Tetragonal ScNi2SiSb from first principles

ScNi2SiSb was modelled from ScNi2SiP (I4mm) by replacing P by Sb.

Structure relaxed by r2SCAN in a DFT program. Relaxed separately: the hybrid HSE06, PBEsol and the machine-learned potential SevenNet-0.

Computing times, on virtual CPUs of a shared Intel Xeon server
Method | k-points | One run
r2SCAN | 10×10×10 | 2.1 min on 1 CPU
PBEsol | 10×10×10 | 80 s on 1 CPU
r2SCAN+rVV10 | 10×10×10 | 66 s on 1 CPU
HSE06 | 8×8×8 | 3.7 min on 4 CPUs
HISS | 8×8×8 | 3.6 min on 4 CPUs
SevenNet-0 | n/a | under 1 s on 1 CPU
PBEsol+DMFT (w2dynamics) | 12×12×12 | not given
One run is the wall time to compute the 5-atom cell from scratch, at fixed geometry with those k-points, plus any analysis of its bands, orbitals and charges, which differs between methods. DMFT's k-points and times are for primitive cells, which can have fewer atoms, and one run covers its bands and all the iterations of its loop.

The properties listed below are for a state with no moment on Ni. HSE06 tends to make a metal's bands too wide and its moments too large, so a GGA is often nearer to measurement. The density of states is a broadened average over interpolated bands, and can be 20% or more from the value at the Fermi level itself.

Property | Method and value
Formation energy (eV/atom) | r2SCAN gives −0.610, HSE06 gives −0.662, PBEsol gives −0.636, SevenNet-0 gives −0.642
Volume per atom (Å³) | r2SCAN gives 15.99, HSE06 gives 15.89, PBEsol gives 15.71, SevenNet-0 gives 16.26
Bulk modulus (GPa) | r2SCAN gives 121, HSE06 gives 124, PBEsol gives 125, SevenNet-0 gives 100
Density of states at E_F (states/eV per atom) | r2SCAN gives 0.50, HSE06 gives 0.33, PBEsol gives 0.53
Shear modulus (GPa) | r2SCAN gives 46, HSE06 gives 40, PBEsol gives 46, SevenNet-0 gives 19
Debye temperature from elasticity (K) | r2SCAN gives 354, HSE06 gives 330, PBEsol gives 351, SevenNet-0 gives 230

It has no band gap in r2SCAN, and the states at the Fermi level are mainly Ni d and Sc d. It has none in HSE06 or HISS either. Dynamical mean-field theory (PBEsol+DMFT in w2dynamics; U = 8.5 eV and J = 0.93 eV on Ni d; a static U of 2 eV on Sb p) describes the paramagnet at 600 K. Such results depend on U and J, and some true Mott insulators stay metals. The paramagnet is a Fermi liquid. It has a mass enhancement of 1.2 and no large unscreened d moment.

At 0 K, PBEsol finds no imaginary vibration at the zone centre.

data_ScNi2SiSb
_symmetry_space_group_name_H-M 'I4mm'
_symmetry_Int_Tables_number 107
_cell_length_a 3.916
_cell_length_b 3.916
_cell_length_c 10.429
_cell_angle_alpha 90
_cell_angle_beta 90
_cell_angle_gamma 90
loop_
_atom_site_label
_atom_site_fract_x
_atom_site_fract_y
_atom_site_fract_z
Si1 0 0 0.6308
Sb1 0 0 0.385
Sc1 0 0 0.0271
Ni1 0 0.5 0.2347